In3Ga3N4As2 (Cm)

The starting structure is that of InN (P6_3mc), with 1/3 of the N replaced by As and 1/2 of the In replaced by Ga in one ordered arrangement.

VASP relaxed the cell in PBEsol, with PBE PAW potentials (N, Ga_d, As, In_d), a 520 eV cutoff, Gaussian smearing of 0.1 eV. A copy was also relaxed with the machine-learned potential PET-OMat-S.

Computing times, on virtual CPUs of a shared server
Method | k-points | One run
PBEsol (VASP) | 8×8×4 | 3.8 min on 8 CPUs
PET-OMat-S | n/a | under 1 s on 1 CPU
One run is the wall time to compute the 12-atom cell from scratch, at fixed geometry with those k-points, plus any analysis of its bands, orbitals and charges, which differs between methods.

The density of states is a broadened average over interpolated bands, and can be 20% or more from the value at the Fermi level itself.

Monoclinic, Cm (No. 8), with a = 13.450 Å, b = 3.538 Å, c = 8.765 Å, β = 105.6°
N 2a (0.2496, 0, 0.449), 2a (0.9326, 0, 0.707), 2a (0.6510, 0, 0.689), 2a (0.6032, 0, 0.039)
Ga 2a (0.0675, 0, 0.639), 2a (0.7690, 0, 0.572), 2a (0.7044, 0, 0.917)
As 2a (0.0016, 0, 0.363), 2a (0.3187, 0, 0.017)
In 2a (0.3644, 0, 0.324), 2a (0.1241, 0, 0.188), 2a (0.4540, 0, 0.857)

Property | Method and value
Formation energy (eV/atom) | PBEsol gives −0.035, PET-OMat-S gives 0.010
Volume per atom (Å³) | PBEsol gives 16.74, PET-OMat-S gives 17.51
Bulk modulus (GPa) | PET-OMat-S gives 84
Density of states within 0.4 eV of E_F (states/eV per atom) | PBEsol gives 0.09

It has no band gap in PBEsol.

At 0 K, PET-OMat-S finds no imaginary vibration in a supercell of 24 atoms.